Relaxed structures: AlPO4

Films of AlPO4 with (001) faces were cut to different thicknesses. Each has the bulk's composition, and bare surfaces. The in-plane lattice was held at the bulk's, and all atoms relaxed.

The (001) surface of AlPO4 (P21), 9.0 Å film, relaxed in PBE (GPAW):
24
Lattice="5.082 0 0 0 8.5002 0 0 0 21.8029" pbc="T T F"
O 3.901 8.372 7.245
O 4.221 4.548 7.869
O 2.67 1.904 8.347
P 3.283 0.437 8.466
Al 2.978 3.538 8.709
O 1.464 4.371 9.008
P 0.014 4.85 9.12
O 2.103 8.079 9.074
O 5.024 6.283 9.625
O 4.329 0.577 9.676
Al 0.562 7.938 9.812
O 4.225 3.9 10.146
O 0.868 8.15 11.657
Al 4.531 3.687 11.991
O 0.763 4.827 12.127
O 0.069 2.033 12.178
P 5.079 0.599 12.683
O 2.99 3.829 12.729
O 3.629 0.121 12.795
Al 2.115 7.788 13.094
P 1.81 4.687 13.337
O 2.423 6.154 13.456
O 0.872 0.298 13.934
O 1.192 4.122 14.558
